Relaxed structures: VW2Si6

Films of VW2Si6 with (010) faces were cut to different thicknesses. Each has the bulk's composition, and bare surfaces. Indices refer to the conventional cell of the ordered crystal (Immm). On the tetragonal axes of the simpler crystal in which V and W aren't told apart, (010) is of the type {001}. The in-plane lattice was held at the bulk's, and all atoms relaxed.

The (010) surface of VW2Si6 (Immm), 3.9 Å film, spin-polarized, relaxed in PBEsol (GPAW):
9
Lattice="9.5224 0 0 0 3.1841 0 0 0 15.6561" pbc="T T F"
Si 0 0 6.574
Si 3.2 0 6.616
Si 6.323 0 6.616
W 1.592 1.592 7.828
V 4.761 1.592 7.828
W 7.93 1.592 7.828
Si 3.2 0 9.041
Si 6.323 0 9.041
Si 0 0 9.082

The (010) surface of VW2Si6 (Immm), 7.8 Å film, relaxed in PBEsol (GPAW):
18
Lattice="9.5224 0 0 0 3.1841 0 0 0 19.5607" pbc="T T F"
Si 0 0 6.582
Si 3.226 0 6.673
Si 6.297 0 6.673
W 1.596 1.592 7.848
W 7.926 1.592 7.848
V 4.761 1.592 7.865
Si 3.204 0 9.147
Si 6.319 0 9.147
Si 0 0 9.155
Si 1.557 1.592 10.414
Si 4.761 1.592 10.406
Si 7.965 1.592 10.414
V 0 0 11.696
W 3.165 0 11.713
W 6.357 0 11.713
Si 1.536 1.592 12.887
Si 7.987 1.592 12.887
Si 4.761 1.592 12.978

The (010) surface of VW2Si6 (Immm), 11.7 Å film, relaxed in PBEsol (GPAW):
27
Lattice="9.5224 0 0 0 3.1841 0 0 0 23.4653" pbc="T T F"
Si 0 0 6.582
Si 3.211 0 6.66
Si 6.312 0 6.66
W 1.59 1.592 7.847
V 4.761 1.592 7.847
W 7.932 1.592 7.847
Si 3.198 0 9.125
Si 6.325 0 9.125
Si 0 0 9.157
Si 4.761 1.592 10.41
Si 1.549 1.592 10.453
Si 7.973 1.592 10.453
V 0 0 11.733
W 3.177 0 11.733
W 6.345 0 11.733
Si 1.549 1.592 13.012
Si 7.973 1.592 13.012
Si 4.761 1.592 13.056
Si 0 0 14.308
Si 3.198 0 14.341
Si 6.325 0 14.341
W 1.59 1.592 15.618
V 4.761 1.592 15.618
W 7.932 1.592 15.618
Si 3.211 0 16.805
Si 6.312 0 16.805
Si 0 0 16.883

The (010) surface of VW2Si6 (Immm), 15.6 Å film, relaxed in PBEsol (GPAW):
36
Lattice="9.5224 0 0 0 3.1841 0 0 0 27.3699" pbc="T T F"
Si 0 0 6.587
Si 3.21 0 6.666
Si 6.312 0 6.666
W 1.591 1.592 7.847
V 4.761 1.592 7.842
W 7.932 1.592 7.847
Si 3.197 0 9.13
Si 6.325 0 9.13
Si 0 0 9.161
Si 4.761 1.592 10.411
Si 1.552 1.592 10.451
Si 7.971 1.592 10.451
V 0 0 11.725
W 3.18 0 11.732
W 6.343 0 11.732
Si 1.553 1.592 12.999
Si 7.969 1.592 12.999
Si 4.761 1.592 13.059
Si 0 0 14.311
Si 3.208 0 14.371
Si 6.315 0 14.371
W 1.582 1.592 15.638
V 4.761 1.592 15.645
W 7.941 1.592 15.638
Si 3.209 0 16.918
Si 6.313 0 16.918
Si 0 0 16.958
Si 1.564 1.592 18.24
Si 4.761 1.592 18.209
Si 7.959 1.592 18.24
V 0 0 19.528
W 3.171 0 19.523
W 6.352 0 19.523
Si 1.551 1.592 20.704
Si 7.971 1.592 20.704
Si 4.761 1.592 20.783
